Na5Cr2F13 (C2/m)

The starting structure is that of Na5Zr2F13 (C2/m), with Zr replaced by Cr.

Method
VASP relaxed the atoms and the lattice in PBE+U, with PBE PAW potentials (F, Na_pv, Cr_pv), a 520 eV cutoff, Gaussian smearing of 0.05 eV, U = 3.7 eV on Cr d and 5×5×3 k-points along the computed cell's own vectors. r2SCAN was run once at that geometry, with no U, from the same starting spins. Its potential for Cr has the 3p shell in the core. The spins are collinear and spin–orbit coupling is left out, so no moment has an orbital part. An atom's moment is the part within a sphere round it, so the atoms' moments needn't add up to the cell's. In a test, such moments on V to Ni lay typically 0.2 to 0.4 μB from measured ordered moments. In a test, a search of spin orders like the one below ended with antiparallel spins for three in four known antiferromagnets, and with parallel ones for seven in eight ferromagnets.

Computing times, on virtual CPUs of a shared server
Method | k-points | Work | Runs | Total CPU time
PBE+U (VASP) | 5×5×3 | 1 cell of 20 atoms, relaxed | 3 | 92 min
r2SCAN (VASP) | 5×5×3 | 1 cell of 20 atoms, fixed geometry | 1 | 93 min
A total includes any relaxation, mostly from another method's geometry, and further runs for band edges, spin states, other properties or references, whose cells and meshes can differ.

The PBE+U formation energy is against the pure elements, each relaxed by the same method but with no U on Cr. It includes the fitted corrections of Wang et al. (2021) that the Materials Project uses: −0.462 eV for each F and −1.999 eV for each Cr. In a test on known compounds, such values lay typically 0.05 eV per atom from measured enthalpies, and over 0.18 in one case of ten. It doesn't show whether the crystal is stable against other compounds.

Results
Property | Method and value
Net spin moment of the 20-atom cell | PBE+U gives 4.00 μB, r2SCAN gives 4.00 μB
Formation energy | PBE+U gives −2.850 eV/atom
Volume | PBE+U gives 12.66 Å³ per atom

In PBE+U the state given has parallel spins, and a gap at the computed k-points. Its spins started with sizes of 4 μB on Cr. The crystal was first relaxed from a start with parallel spins, and one other pattern of signs was then tried at that geometry. The first state is the one given. The other had antiparallel spins that cancel, and lay 3 meV per atom of Cr above it. So small a difference leaves the true order open. The relaxation kept the symmetry of the atoms and their starting spins. Any distortions of under 0.02 Å were then averaged out.

Structure
The crystal is monoclinic, C2/m (No. 12), with a = 11.300 Å, b = 5.436 Å, c = 8.300 Å, β = 96.8°. These and the sites are of the conventional cell, and the computed one has 20 atoms.

Element | Site | Position | Spin moment in PBE+U (μB) | Spin moment in r2SCAN (μB)
F | 8j | 0.1784, 0.2276, 0.1433 | −0.01 | 0.00
F | 8j | 0.4465, 0.2717, 0.2497 | −0.01 | 0.00
F | 8j | 0.1340, 0.2127, 0.4165 | −0.04 | −0.03
F | 2a | 0, 0, 0 | −0.02 | −0.02
Na | 4i | 0.3440, 0, 0.0709 | 0.00 | 0.00
Na | 4i | 0.2187, 0, 0.6544 | 0.00 | 0.00
Na | 2d | 0, 1/2, 1/2 | 0.00 | 0.00
Cr | 4i | 0.0743, 0, 0.2363 | 2.10 | 2.04